Relaxed structures: Hf2SiGeO8

In Hf2SiGeO8, a fraction x of the Hf atoms was replaced by Zr. Every composition used one cell of 12 atoms with 2 of these sites, and the atoms and the lattice relaxed.

Hf2SiGeO8 (I-4m2), relaxed in SOGGA (VASP):
{"group": "I-4m2", "cell": {"a": 6.602, "c": 6.086}, "sites": [["Ge", "2b", 0, 0, 0.5], ["Hf", "2a", 0, 0, 0], ["Hf", "2d", 0, 0.5, 0.75], ["O", "8i", 0, 0.1892, 0.6981], ["O", "8i", 0, 0.3161, 0.069], ["Si", "2c", 0, 0.5, 0.25]]}

Hf2SiGeO8 (I-4m2), relaxed in optB88-vdW (SIESTA):
{"group": "I-4m2", "cell": {"a": 6.665, "c": 6.188}, "sites": [["Ge", "2b", 0, 0, 0.5], ["Hf", "2a", 0, 0, 0], ["Hf", "2d", 0, 0.5, 0.75], ["O", "8i", 0, 0.1891, 0.6997], ["O", "8i", 0, 0.3168, 0.0693], ["Si", "2c", 0, 0.5, 0.25]]}

HfZrSiGeO8 (I-4m2), relaxed in HSE06 (VASP):
{"group": "I-4m2", "cell": {"a": 6.634, "c": 6.097}, "sites": [["Ge", "2b", 0, 0, 0.5], ["Hf", "2a", 0, 0, 0], ["O", "8i", 0, 0.1876, 0.3034], ["O", "8i", 0, 0.3161, 0.9274], ["Si", "2d", 0, 0.5, 0.75], ["Zr", "2c", 0, 0.5, 0.25]]}

HfZrSiGeO8 (I-4m2), relaxed in SOGGA (VASP):
{"group": "I-4m2", "cell": {"a": 6.63, "c": 6.098}, "sites": [["Ge", "2b", 0, 0, 0.5], ["Hf", "2a", 0, 0, 0], ["O", "8i", 0, 0.1878, 0.3014], ["O", "8i", 0, 0.3155, 0.9293], ["Si", "2d", 0, 0.5, 0.75], ["Zr", "2c", 0, 0.5, 0.25]]}

HfZrSiGeO8 (I-4m2), relaxed in optB88-vdW (SIESTA):
{"group": "I-4m2", "cell": {"a": 6.69, "c": 6.196}, "sites": [["Ge", "2b", 0, 0, 0.5], ["Hf", "2a", 0, 0, 0], ["O", "8i", 0, 0.1879, 0.7], ["O", "8i", 0, 0.3164, 0.0706], ["Si", "2c", 0, 0.5, 0.25], ["Zr", "2d", 0, 0.5, 0.75]]}

Zr2SiGeO8 (I-4m2), relaxed in SOGGA (VASP):
{"group": "I-4m2", "cell": {"a": 6.658, "c": 6.11}, "sites": [["Ge", "2b", 0, 0, 0.5], ["O", "8i", 0, 0.1888, 0.6965], ["O", "8i", 0, 0.3167, 0.0706], ["Si", "2c", 0, 0.5, 0.25], ["Zr", "2a", 0, 0, 0], ["Zr", "2d", 0, 0.5, 0.75]]}
